Relaxed structures: In2AlN3

Films of In2AlN3 with (100) faces were cut to different thicknesses. Each has the bulk's composition, and bare surfaces. Indices refer to the conventional cell of the ordered crystal (Cmc21). The in-plane lattice was held at the bulk's, and all atoms relaxed.

The (100) surface of In2AlN3 (Cmc21), 5.1 Å film, relaxed in PBEsol (VASP):
12
Lattice="5.8643 0 0 0 5.4465 0 0 0 16.301" pbc="T T F"
N 1.843 2.072 6.547
N 4.021 4.795 6.547
In 2.031 0.005 6.62
In 3.833 2.728 6.62
N 5.085 1.798 8.15
Al 0.949 2.609 8.15
N 0.78 4.522 8.15
Al 4.916 5.333 8.15
In 2.031 0.005 9.681
In 3.833 2.728 9.681
N 1.843 2.072 9.754
N 4.021 4.795 9.754

The (100) surface of In2AlN3 (Cmc21), 10.2 Å film, relaxed in PBEsol (VASP):
24
Lattice="5.8643 0 0 0 5.4465 0 0 0 21.396" pbc="T T F"
N 1.856 2.082 6.554
N 4.008 4.805 6.554
In 2.037 0.026 6.66
In 3.827 2.749 6.66
N 5.089 1.82 8.131
Al 0.938 2.641 8.094
N 0.775 4.543 8.131
Al 4.926 5.364 8.094
N 1.863 2.084 9.684
N 4.001 4.807 9.684
In 3.954 2.632 9.816
In 1.91 5.356 9.816
In 1.022 2.632 11.58
In 4.842 5.356 11.58
N 4.795 2.084 11.712
N 1.069 4.807 11.712
N 2.157 1.82 13.265
Al 3.87 2.641 13.302
N 3.707 4.543 13.265
Al 1.994 5.364 13.302
In 4.969 0.026 14.735
In 0.895 2.749 14.735
N 4.788 2.082 14.842
N 1.076 4.805 14.842

The (100) surface of In2AlN3 (Cmc21), 15.3 Å film, relaxed in PBEsol (VASP):
36
Lattice="5.8643 0 0 0 5.4465 0 0 0 26.4909" pbc="T T F"
N 1.856 2.086 6.553
N 4.008 4.81 6.553
In 2.037 0.03 6.658
In 3.827 2.753 6.658
N 5.09 1.825 8.131
Al 0.939 2.645 8.094
N 0.775 4.548 8.131
Al 4.925 5.369 8.094
N 1.861 2.091 9.686
N 4.003 4.814 9.686
In 3.952 2.641 9.81
In 1.912 5.364 9.81
In 1.02 2.641 11.59
In 4.844 5.364 11.59
N 4.803 2.085 11.703
N 1.061 4.809 11.703
N 2.154 1.833 13.245
Al 3.864 2.656 13.245
N 3.711 4.556 13.245
Al 2 5.379 13.245
N 4.803 2.085 14.788
N 1.061 4.809 14.788
In 1.02 2.641 14.901
In 4.844 5.364 14.901
In 3.952 2.641 16.681
In 1.912 5.364 16.681
N 1.861 2.091 16.805
N 4.003 4.814 16.805
N 5.09 1.825 18.36
Al 0.939 2.645 18.397
N 0.775 4.548 18.36
Al 4.925 5.369 18.397
In 2.037 0.03 19.833
In 3.827 2.753 19.833
N 1.856 2.086 19.938
N 4.008 4.81 19.938
